Relaxed structures from a DFT study of GaAs (F-43m) with O on 3.12% of the As sites (6.9×10²⁰ cm⁻³); periodic array of neutral dopants, at the undoped r2SCAN lattice

They can include metastable forms, forms that only their symmetry keeps from distorting, and reference structures, such as a clean host or a free molecule. Many lattices were held, and may come from another functional.

A doped cell (31 As, 32 Ga and 1 O atoms), relaxed in r2SCAN on the undoped crystal's lattice:
64
Lattice="11.336 0 0 0 11.336 0 0 0 11.336" pbc="T T T"
Ga 5.691 0.001 0.021
Ga 2.81 2.832 0.028
Ga 8.504 2.832 0.006
Ga 0.001 5.645 0.024
Ga 5.67 5.668 0.001
Ga 2.835 8.5 0
Ga 8.504 8.53 0.029
Ga 0.002 11.334 0.004
As 4.251 4.247 1.422
As 1.415 7.082 1.423
As 7.091 7.086 1.422
As 4.254 9.921 1.42
As 1.362 1.414 1.472
As 7.138 1.418 1.469
As 9.918 4.197 1.47
As 9.923 9.976 1.473
Ga 5.675 2.832 2.835
Ga 2.812 5.642 2.838
Ga 8.505 5.66 2.835
Ga 0.001 8.508 2.834
Ga 5.693 8.525 2.836
Ga 2.828 11.334 2.832
Ga 8.666 0.169 3
Ga 11.167 2.667 2.999
As 4.251 1.415 4.25
O 9.92 1.415 4.249
As 7.141 4.194 4.247
As 1.363 9.973 4.248
As 1.363 4.194 4.253
As 4.251 7.086 4.252
As 9.921 7.084 4.252
As 7.138 9.973 4.253
Ga 11.169 0.166 5.498
Ga 8.665 2.67 5.51
Ga 5.675 -0.001 5.668
Ga 2.831 2.835 5.667
Ga 5.697 5.644 5.662
Ga 0.002 5.659 5.667
Ga 2.81 8.525 5.668
Ga 8.501 8.508 5.667
As 1.362 1.421 7.025
As 7.136 1.415 7.034
As 9.921 4.199 7.033
As 9.915 9.975 7.028
As 4.255 4.249 7.079
As 1.413 7.086 7.083
As 7.091 7.082 7.081
As 4.249 9.923 7.082
Ga 2.808 0.005 8.476
Ga 8.501 -0.001 8.494
Ga 0.002 2.834 8.492
Ga 5.687 2.833 8.481
Ga 8.505 5.647 8.483
Ga 2.835 5.666 8.502
Ga 5.668 8.5 8.501
Ga 11.331 8.527 8.477
As 4.248 1.417 9.92
As 9.92 1.416 9.917
As 1.414 4.246 9.921
As 7.089 4.246 9.917
As 4.252 7.084 9.919
As 9.919 7.088 9.923
As 1.415 9.921 9.915
As 7.089 9.921 9.92
